Relaxed structures: InGa5Al2As8

In InGa5Al2As8, every As atom was replaced by P or Sb. Each began in the structure of InGa5Al2As8, and the atoms and the lattice relaxed within its symmetry.

InGa5Al2As8 (R3m), relaxed in PBEsol:
{"group": "R3m", "cell": {"a": 4.041, "c": 79.327}, "sites": [["Al", "3a", 0, 0, 0.1237], ["Al", "3a", 0, 0, 0.6262], ["As", "3a", 0, 0, 0.0316], ["As", "3a", 0, 0, 0.1547], ["As", "3a", 0, 0, 0.2828], ["As", "3a", 0, 0, 0.4059], ["As", "3a", 0, 0, 0.5289], ["As", "3a", 0, 0, 0.6572], ["As", "3a", 0, 0, 0.7803], ["As", "3a", 0, 0, 0.9084], ["Ga", "3a", 0, 0, 0.0007], ["Ga", "3a", 0, 0, 0.2519], ["Ga", "3a", 0, 0, 0.375], ["Ga", "3a", 0, 0, 0.4982], ["Ga", "3a", 0, 0, 0.7493], ["In", "3a", 0, 0, 0.8753]]}

InGa5Al2P8 (R3m), relaxed in PBEsol:
{"group": "R3m", "cell": {"a": 3.889, "c": 76.373}, "sites": [["Al", "3a", 0, 0, 0.1236], ["Al", "3a", 0, 0, 0.6263], ["Ga", "3a", 0, 0, 0.0008], ["Ga", "3a", 0, 0, 0.2519], ["Ga", "3a", 0, 0, 0.375], ["Ga", "3a", 0, 0, 0.498], ["Ga", "3a", 0, 0, 0.7492], ["In", "3a", 0, 0, 0.8753], ["P", "3a", 0, 0, 0.0316], ["P", "3a", 0, 0, 0.1546], ["P", "3a", 0, 0, 0.2829], ["P", "3a", 0, 0, 0.4058], ["P", "3a", 0, 0, 0.5287], ["P", "3a", 0, 0, 0.6573], ["P", "3a", 0, 0, 0.7802], ["P", "3a", 0, 0, 0.9085]]}

InGa5Al2Sb8 (R3m), relaxed in PBEsol:
{"group": "R3m", "cell": {"a": 4.367, "c": 85.606}, "sites": [["Al", "3a", 0, 0, 0.3739], ["Al", "3a", 0, 0, 0.8762], ["Ga", "3a", 0, 0, 0.2507], ["Ga", "3a", 0, 0, 0.5016], ["Ga", "3a", 0, 0, 0.625], ["Ga", "3a", 0, 0, 0.7485], ["Ga", "3a", 0, 0, 0.9993], ["In", "3a", 0, 0, 0.1247], ["Sb", "3a", 0, 0, 0.0919], ["Sb", "3a", 0, 0, 0.2197], ["Sb", "3a", 0, 0, 0.3427], ["Sb", "3a", 0, 0, 0.4708], ["Sb", "3a", 0, 0, 0.5941], ["Sb", "3a", 0, 0, 0.7175], ["Sb", "3a", 0, 0, 0.845], ["Sb", "3a", 0, 0, 0.9684]]}

InGa5Al2P8 (R3m), held on the lattice of InGa5Al2As8, relaxed in r2SCAN:
{"group": "R3m", "cell": {"a": 4.047, "c": 79.465}, "sites": [["Al", "3a", 0, 0, 0.1237], ["Al", "3a", 0, 0, 0.6263], ["Ga", "3a", 0, 0, 0.0008], ["Ga", "3a", 0, 0, 0.252], ["Ga", "3a", 0, 0, 0.375], ["Ga", "3a", 0, 0, 0.4982], ["Ga", "3a", 0, 0, 0.7494], ["In", "3a", 0, 0, 0.875], ["P", "3a", 0, 0, 0.0316], ["P", "3a", 0, 0, 0.1546], ["P", "3a", 0, 0, 0.2829], ["P", "3a", 0, 0, 0.4059], ["P", "3a", 0, 0, 0.5288], ["P", "3a", 0, 0, 0.6572], ["P", "3a", 0, 0, 0.7803], ["P", "3a", 0, 0, 0.9084]]}

InGa5Al2P8 (R3m), held on the lattice of InGa5Al2As8, relaxed in PBEsol:
{"group": "R3m", "cell": {"a": 4.041, "c": 79.327}, "sites": [["Al", "3a", 0, 0, 0.1237], ["Al", "3a", 0, 0, 0.6263], ["Ga", "3a", 0, 0, 0.0007], ["Ga", "3a", 0, 0, 0.2519], ["Ga", "3a", 0, 0, 0.375], ["Ga", "3a", 0, 0, 0.4982], ["Ga", "3a", 0, 0, 0.7494], ["In", "3a", 0, 0, 0.875], ["P", "3a", 0, 0, 0.0316], ["P", "3a", 0, 0, 0.1547], ["P", "3a", 0, 0, 0.2829], ["P", "3a", 0, 0, 0.4059], ["P", "3a", 0, 0, 0.5289], ["P", "3a", 0, 0, 0.6572], ["P", "3a", 0, 0, 0.7803], ["P", "3a", 0, 0, 0.9084]]}
